Relaxed structures: Fe3Co4Ni

In Fe3Co4Ni, every Fe atom was replaced by Mn or Ru. Each began in the structure of Fe3Co4Ni, and the atoms and the lattice relaxed within its symmetry.

Ru3Co4Ni (Amm2), held on the lattice of Fe3Co4Ni, spin-polarized, relaxed in PBEsol (VASP):
{"group": "Amm2", "cell": {"a": 4.079, "b": 4.901, "c": 8.563}, "sites": [["Co", "2a", 0, 0, 0.6704], ["Co", "2b", 0.5, 0, 0.3354], ["Co", "4d", 0, 0.2482, 0.9143], ["Ni", "2b", 0.5, 0, 0.8327], ["Ru", "2a", 0, 0, 0.1723], ["Ru", "4e", 0.5, 0.245, 0.5803]]}
